Relaxed structures: TiMoS3Se

One point defect at a time was put into TiMoS3Se: Mo vacancy; O interstitial. The perfect cell has 24 atoms. Its lattice was held, and the atoms relaxed.

TiMoS3Se (R3m), relaxed in rev-vdW-DF2 (VASP):
{"group": "R3m", "cell": {"a": 3.281, "c": 36.416}, "sites": [["Mo", "3a", 0, 0, 0.003], ["S", "3a", 0, 0, 0.1236], ["S", "3a", 0, 0, 0.2069], ["S", "3a", 0, 0, 0.7111], ["Se", "3a", 0, 0, 0.6231], ["Ti", "3a", 0, 0, 0.4983]]}

A neutral Mo vacancy in TiMoS3Se (R3m), 24-atom cell, relaxed in rev-vdW-DF2 (VASP):
23
Lattice="3.281 5.6829 0 3.281 -5.6829 0 0 -3.7886 -12.1386" pbc="T T T"
Se 1.393 -4.598 -10.744
Se 3.421 -1.978 -10.642
Se 3.428 -7.237 -10.473
Se 4.691 -5.041 -10.467
S 3.186 -5.637 -7.472
S 1.564 -2.817 -7.522
S 4.872 -2.824 -7.538
S 3.212 0.04 -7.52
Ti 3.221 -1.869 -6.068
Ti 4.855 -4.71 -5.978
Ti 6.498 -1.864 -5.983
Ti 4.854 0.977 -5.932
S 3.225 -5.66 -4.454
S 1.596 -2.803 -4.49
S 4.845 -2.806 -4.495
S 3.219 0.005 -4.489
S 1.848 -1.067 -1.772
S 3.449 1.796 -1.661
S 3.402 -3.941 -1.48
S 5.126 -0.968 -1.467
Mo 1.747 2.779 -0.252
Mo 1.747 -2.767 -0.17
Mo 3.267 -0.135 -0.172
